Relaxed structures: Si3C

Hydrostatic pressure was applied to Si3C. The atoms and the lattice relaxed at each pressure.

Si3C (P3m1), relaxed in r2SCAN (our DFT code):
{"group": "P3m1", "cell": {"a": 3.413, "c": 17.572}, "sites": [["C", "1a", 0, 0, 0.1843], ["C", "1a", 0, 0, 0.5182], ["C", "1a", 0, 0, 0.9857], ["Si", "1a", 0, 0, 0.2933], ["Si", "1a", 0, 0, 0.6273], ["Si", "1a", 0, 0, 0.8768], ["Si", "1c", "2/3", "1/3", 0.0177], ["Si", "1c", "2/3", "1/3", 0.1524], ["Si", "1c", "2/3", "1/3", 0.3534], ["Si", "1c", "2/3", "1/3", 0.487], ["Si", "1c", "2/3", "1/3", 0.6862], ["Si", "1c", "2/3", "1/3", 0.8177]]}

Si3C (P3m1), relaxed in SOGGA (VASP):
{"group": "P3m1", "cell": {"a": 3.322, "c": 17.844}, "sites": [["C", "1a", 0, 0, 0.1834], ["C", "1a", 0, 0, 0.5162], ["C", "1a", 0, 0, 0.9882], ["Si", "1a", 0, 0, 0.2898], ["Si", "1a", 0, 0, 0.6228], ["Si", "1a", 0, 0, 0.8819], ["Si", "1c", "2/3", "1/3", 0.0196], ["Si", "1c", "2/3", "1/3", 0.152], ["Si", "1c", "2/3", "1/3", 0.3552], ["Si", "1c", "2/3", "1/3", 0.4863], ["Si", "1c", "2/3", "1/3", 0.6882], ["Si", "1c", "2/3", "1/3", 0.8163]]}

Si3C (P3m1), relaxed in HSE06 (our DFT code):
{"group": "P3m1", "cell": {"a": 3.409, "c": 17.528}, "sites": [["C", "1a", 0, 0, 0.1843], ["C", "1a", 0, 0, 0.5181], ["C", "1a", 0, 0, 0.9858], ["Si", "1a", 0, 0, 0.2935], ["Si", "1a", 0, 0, 0.6272], ["Si", "1a", 0, 0, 0.8769], ["Si", "1c", "2/3", "1/3", 0.0177], ["Si", "1c", "2/3", "1/3", 0.1529], ["Si", "1c", "2/3", "1/3", 0.353], ["Si", "1c", "2/3", "1/3", 0.4867], ["Si", "1c", "2/3", "1/3", 0.686], ["Si", "1c", "2/3", "1/3", 0.8178]]}

Si3C (P3m1), at 3 GPa, relaxed in r2SCAN (our DFT code):
{"group": "P3m1", "cell": {"a": 3.378, "c": 17.498}, "sites": [["C", "1a", 0, 0, 0.184], ["C", "1a", 0, 0, 0.5178], ["C", "1a", 0, 0, 0.9862], ["Si", "1a", 0, 0, 0.2926], ["Si", "1a", 0, 0, 0.6267], ["Si", "1a", 0, 0, 0.8775], ["Si", "1c", "2/3", "1/3", 0.0179], ["Si", "1c", "2/3", "1/3", 0.1522], ["Si", "1c", "2/3", "1/3", 0.354], ["Si", "1c", "2/3", "1/3", 0.4871], ["Si", "1c", "2/3", "1/3", 0.6865], ["Si", "1c", "2/3", "1/3", 0.8174]]}

Si3C (P3m1), at 3 GPa, relaxed in HSE06 (our DFT code):
{"group": "P3m1", "cell": {"a": 3.377, "c": 17.448}, "sites": [["C", "1a", 0, 0, 0.184], ["C", "1a", 0, 0, 0.5176], ["C", "1a", 0, 0, 0.9863], ["Si", "1a", 0, 0, 0.293], ["Si", "1a", 0, 0, 0.6265], ["Si", "1a", 0, 0, 0.8776], ["Si", "1c", "2/3", "1/3", 0.018], ["Si", "1c", "2/3", "1/3", 0.1528], ["Si", "1c", "2/3", "1/3", 0.3534], ["Si", "1c", "2/3", "1/3", 0.4867], ["Si", "1c", "2/3", "1/3", 0.6864], ["Si", "1c", "2/3", "1/3", 0.8176]]}

Si3C (P3m1), at 6 GPa, relaxed in r2SCAN (our DFT code):
{"group": "P3m1", "cell": {"a": 3.347, "c": 17.431}, "sites": [["C", "1a", 0, 0, 0.1837], ["C", "1a", 0, 0, 0.5175], ["C", "1a", 0, 0, 0.9866], ["Si", "1a", 0, 0, 0.2922], ["Si", "1a", 0, 0, 0.6262], ["Si", "1a", 0, 0, 0.8782], ["Si", "1c", "2/3", "1/3", 0.0182], ["Si", "1c", "2/3", "1/3", 0.1522], ["Si", "1c", "2/3", "1/3", 0.3543], ["Si", "1c", "2/3", "1/3", 0.4869], ["Si", "1c", "2/3", "1/3", 0.6868], ["Si", "1c", "2/3", "1/3", 0.8172]]}

Si3C (P3m1), at 6 GPa, relaxed in PBEsol (our DFT code) (doubtful: the cell's symmetry or starting geometry may have kept it from a lower structure):
{"group": "P3m1", "cell": {"a": 3.269, "c": 17.732}, "sites": [["C", "1a", 0, 0, 0.1831], ["C", "1a", 0, 0, 0.516], ["C", "1a", 0, 0, 0.9885], ["Si", "1a", 0, 0, 0.289], ["Si", "1a", 0, 0, 0.6225], ["Si", "1a", 0, 0, 0.8825], ["Si", "1c", "2/3", "1/3", 0.0198], ["Si", "1c", "2/3", "1/3", 0.1515], ["Si", "1c", "2/3", "1/3", 0.356], ["Si", "1c", "2/3", "1/3", 0.4863], ["Si", "1c", "2/3", "1/3", 0.6889], ["Si", "1c", "2/3", "1/3", 0.8159]]}

Si3C (P3m1), at 6 GPa, relaxed in HSE06 (our DFT code):
{"group": "P3m1", "cell": {"a": 3.342, "c": 17.394}, "sites": [["C", "1a", 0, 0, 0.1836], ["C", "1a", 0, 0, 0.5174], ["C", "1a", 0, 0, 0.9867], ["Si", "1a", 0, 0, 0.2921], ["Si", "1a", 0, 0, 0.626], ["Si", "1a", 0, 0, 0.8783], ["Si", "1c", "2/3", "1/3", 0.0182], ["Si", "1c", "2/3", "1/3", 0.1524], ["Si", "1c", "2/3", "1/3", 0.3542], ["Si", "1c", "2/3", "1/3", 0.487], ["Si", "1c", "2/3", "1/3", 0.6868], ["Si", "1c", "2/3", "1/3", 0.8172]]}

Si3C (P3m1), at 9 GPa, relaxed in r2SCAN (our DFT code) (doubtful: the cell's symmetry or starting geometry may have kept it from a lower structure):
{"group": "P3m1", "cell": {"a": 3.067, "c": 19.132}, "sites": [["C", "1a", 0, 0, 0.1864], ["C", "1a", 0, 0, 0.5044], ["C", "1a", 0, 0, 0.9998], ["Si", "1a", 0, 0, 0.2834], ["Si", "1a", 0, 0, 0.6038], ["Si", "1a", 0, 0, 0.9014], ["Si", "1c", "2/3", "1/3", 0.0311], ["Si", "1c", "2/3", "1/3", 0.1536], ["Si", "1c", "2/3", "1/3", 0.3539], ["Si", "1c", "2/3", "1/3", 0.4749], ["Si", "1c", "2/3", "1/3", 0.6891], ["Si", "1c", "2/3", "1/3", 0.818]]}

Si3C (P3m1), at 9 GPa, relaxed in PBEsol (our DFT code):
{"group": "P3m1", "cell": {"a": 2.976, "c": 19.748}, "sites": [["C", "1a", 0, 0, 0.183], ["C", "1a", 0, 0, 0.5077], ["C", "1a", 0, 0, 0.9987], ["Si", "1a", 0, 0, 0.2773], ["Si", "1a", 0, 0, 0.6029], ["Si", "1a", 0, 0, 0.904], ["Si", "1c", "2/3", "1/3", 0.0311], ["Si", "1c", "2/3", "1/3", 0.15], ["Si", "1c", "2/3", "1/3", 0.3589], ["Si", "1c", "2/3", "1/3", 0.4762], ["Si", "1c", "2/3", "1/3", 0.6937], ["Si", "1c", "2/3", "1/3", 0.8164]]}

Si3C (P3m1), at 9 GPa, relaxed in SOGGA (VASP):
{"group": "P3m1", "cell": {"a": 2.952, "c": 19.859}, "sites": [["C", "1a", 0, 0, 0.1823], ["C", "1a", 0, 0, 0.509], ["C", "1a", 0, 0, 0.9981], ["Si", "1a", 0, 0, 0.276], ["Si", "1a", 0, 0, 0.6032], ["Si", "1a", 0, 0, 0.9042], ["Si", "1c", "2/3", "1/3", 0.031], ["Si", "1c", "2/3", "1/3", 0.149], ["Si", "1c", "2/3", "1/3", 0.3602], ["Si", "1c", "2/3", "1/3", 0.477], ["Si", "1c", "2/3", "1/3", 0.6943], ["Si", "1c", "2/3", "1/3", 0.8157]]}

Si3C (P3m1), at 9 GPa, relaxed in HSE06 (our DFT code) (doubtful: the cell's symmetry or starting geometry may have kept it from a lower structure):
{"group": "P3m1", "cell": {"a": 3.044, "c": 19.239}, "sites": [["C", "1a", 0, 0, 0.0001], ["C", "1a", 0, 0, 0.1863], ["C", "1a", 0, 0, 0.5046], ["Si", "1a", 0, 0, 0.2822], ["Si", "1a", 0, 0, 0.6031], ["Si", "1a", 0, 0, 0.9027], ["Si", "1c", "2/3", "1/3", 0.0313], ["Si", "1c", "2/3", "1/3", 0.1533], ["Si", "1c", "2/3", "1/3", 0.355], ["Si", "1c", "2/3", "1/3", 0.4753], ["Si", "1c", "2/3", "1/3", 0.6887], ["Si", "1c", "2/3", "1/3", 0.8175]]}

Si3C (P3m1), at 12 GPa, relaxed in r2SCAN (our DFT code) (doubtful: the cell's symmetry or starting geometry may have kept it from a lower structure):
{"group": "P3m1", "cell": {"a": 3.0, "c": 19.318}, "sites": [["C", "1a", 0, 0, 0.1833], ["C", "1a", 0, 0, 0.5088], ["C", "1a", 0, 0, 0.9972], ["Si", "1a", 0, 0, 0.2792], ["Si", "1a", 0, 0, 0.6064], ["Si", "1a", 0, 0, 0.9004], ["Si", "1c", "2/3", "1/3", 0.0291], ["Si", "1c", "2/3", "1/3", 0.1501], ["Si", "1c", "2/3", "1/3", 0.3588], ["Si", "1c", "2/3", "1/3", 0.4781], ["Si", "1c", "2/3", "1/3", 0.6919], ["Si", "1c", "2/3", "1/3", 0.8167]]}

Si3C (P3m1), at 12 GPa, relaxed in PBEsol (our DFT code):
{"group": "P3m1", "cell": {"a": 2.952, "c": 19.699}, "sites": [["C", "1a", 0, 0, 0.1829], ["C", "1a", 0, 0, 0.5085], ["C", "1a", 0, 0, 0.9984], ["Si", "1a", 0, 0, 0.277], ["Si", "1a", 0, 0, 0.6033], ["Si", "1a", 0, 0, 0.9039], ["Si", "1c", "2/3", "1/3", 0.0311], ["Si", "1c", "2/3", "1/3", 0.1497], ["Si", "1c", "2/3", "1/3", 0.3596], ["Si", "1c", "2/3", "1/3", 0.4764], ["Si", "1c", "2/3", "1/3", 0.6938], ["Si", "1c", "2/3", "1/3", 0.8154]]}

Si3C (P3m1), at 12 GPa, relaxed in SOGGA (VASP):
{"group": "P3m1", "cell": {"a": 2.928, "c": 19.808}, "sites": [["C", "1a", 0, 0, 0.1823], ["C", "1a", 0, 0, 0.5096], ["C", "1a", 0, 0, 0.9978], ["Si", "1a", 0, 0, 0.2758], ["Si", "1a", 0, 0, 0.6035], ["Si", "1a", 0, 0, 0.9042], ["Si", "1c", "2/3", "1/3", 0.0311], ["Si", "1c", "2/3", "1/3", 0.1488], ["Si", "1c", "2/3", "1/3", 0.3607], ["Si", "1c", "2/3", "1/3", 0.477], ["Si", "1c", "2/3", "1/3", 0.6944], ["Si", "1c", "2/3", "1/3", 0.8148]]}

Si3C (P3m1), at 12 GPa, relaxed in HSE06 (our DFT code):
{"group": "P3m1", "cell": {"a": 2.997, "c": 19.328}, "sites": [["C", "1a", 0, 0, 0.1854], ["C", "1a", 0, 0, 0.5061], ["C", "1a", 0, 0, 0.9995], ["Si", "1a", 0, 0, 0.2806], ["Si", "1a", 0, 0, 0.6031], ["Si", "1a", 0, 0, 0.9031], ["Si", "1c", "2/3", "1/3", 0.0313], ["Si", "1c", "2/3", "1/3", 0.1521], ["Si", "1c", "2/3", "1/3", 0.3569], ["Si", "1c", "2/3", "1/3", 0.4756], ["Si", "1c", "2/3", "1/3", 0.6901], ["Si", "1c", "2/3", "1/3", 0.8162]]}
